Relaxed structures: TaWB2

One point defect at a time was put into TaWB2: B vacancy; W vacancy; C interstitial. The perfect cell has 28 atoms. Its lattice was held, and the atoms relaxed.

A neutral B vacancy in TaWB2 (R-3m), 28-atom cell, relaxed in PBE (VASP):
{"group": "R3", "cell": {"a": 8.466, "c": 15.731}, "sites": [["B", "3a", 0, 0, 0.2528], ["B", "9b", 0.0454, 0.2388, 0.9198], ["B", "9b", 0.0486, 0.2395, 0.4142], ["B", "9b", 0.1413, 0.7123, 0.2521], ["B", "9b", 0.1428, 0.7151, 0.7475], ["Ta", "3a", 0, 0, 0.5008], ["Ta", "9b", 0.046, 0.2381, 0.1657], ["Ta", "9b", 0.1387, 0.7132, 0.5017], ["W", "3a", 0, 0, 0.9998], ["W", "9b", 0.0476, 0.2446, 0.6643], ["W", "9b", 0.1398, 0.7112, 0.001]]}

A neutral W vacancy in TaWB2 (R-3m), 28-atom cell, relaxed in PBE (VASP):
{"group": "R-3", "cell": {"a": 8.466, "c": 15.731}, "sites": [["B", "6c", 0, 0, 0.251], ["B", "18f", 0.047, 0.2345, 0.9224], ["B", "18f", 0.0472, 0.2387, 0.4146], ["Ta", "3b", 0, 0, 0.5], ["Ta", "18f", 0.0508, 0.2371, 0.1652], ["W", "18f", 0.0464, 0.236, 0.667]]}

A neutral C interstitial in TaWB2 (R-3m), 28-atom cell, relaxed in PBE (VASP):
29
Lattice="5.2437 0.9237 4.7997 -5.2437 4.6185 1.5999 -5.2437 -3.6948 3.1998" pbc="T T T"
B -1.121 -0.859 1.506
Ta -2.621 0.959 1.577
B -4.074 2.909 1.64
C -4.736 3.839 2.95
Ta -2.624 -1.846 3.141
B -3.956 -0.022 3.157
W -5.275 1.698 3.19
B -1.259 1.848 3.185
Ta -2.509 3.674 3.181
W -0.024 0.068 3.339
B -4.063 -2.883 4.699
W -5.269 -0.932 4.749
B -1.307 4.658 4.703
B -1.319 -0.908 4.769
B -6.544 0.905 4.75
Ta -2.638 0.924 4.766
B 1.278 0.984 4.802
B -3.945 2.755 4.819
W -0.018 2.81 4.779
Ta -2.693 -1.819 6.347
W -5.264 1.857 6.308
Ta -2.602 3.744 6.345
B -4.009 0.016 6.351
W -0.006 0.072 6.355
B -1.303 1.876 6.366
W -0.138 -2.537 7.648
B -1.365 -0.835 7.928
B -3.958 2.857 7.88
Ta -2.669 0.974 7.958
